AgCuSc2S4 (I-4)

This crystal was modelled from AgCuIn2S4 (I-4; itself made from CuInS2 by substitution) by replacing In by Sc.

How was it computed?
ABINIT relaxed the cell in PBE, with SPMS norm-conserving pseudopotentials, a 39 Ha cutoff and 0.02 eV Gaussian smearing. That geometry also served for r2SCAN (VASP). A copy was also relaxed with the machine-learned potential PET-OMat-S and PBEsol (VASP).

Computing times, on virtual CPUs of a shared server
Method | k-points | One run
PBE (ABINIT) | 6×6×6 | 7.3 min on 16 CPUs
PBEsol (VASP) | 6×6×6 | not given
r2SCAN (VASP) | 6×6×6 | not given
PET-OMat-S | n/a | under 1 s on 1 CPU
One run is the wall time to compute the 8-atom cell from scratch, at fixed geometry with those k-points, plus any analysis of its bands, orbitals and charges, which differs between methods.

The formation energy's elemental references include the S8 molecule.

Where are the atoms?
Tetragonal, I-4 (No. 82), with a = 5.593 Å, c = 11.625 Å
S 8g (0.268, 0.249, 0.1330)
Cu 2d (1/2, 0, 1/4)
Ag 2a (0, 0, 0)
Sc 2b (0, 0, 1/2), 2c (0, 1/2, 1/4)

Sc has 4 S at 2.46 Å; Cu has 4 S at 2.34 Å; Ag has 4 S at 2.56 Å.

What is known of its stability?
At 0 K, PET-OMat-S finds no imaginary vibration in a supercell of 64 atoms.

What does the calculation predict?
Band gap (eV): r2SCAN gives 1.54, PBEsol gives 1.29
Formation energy (eV/atom): PBE gives −1.144, PET-OMat-S gives −1.138
Volume per atom (Å³): PBE gives 22.73, PET-OMat-S gives 22.70, PBEsol gives 21.66
Bulk modulus (GPa): PET-OMat-S gives 63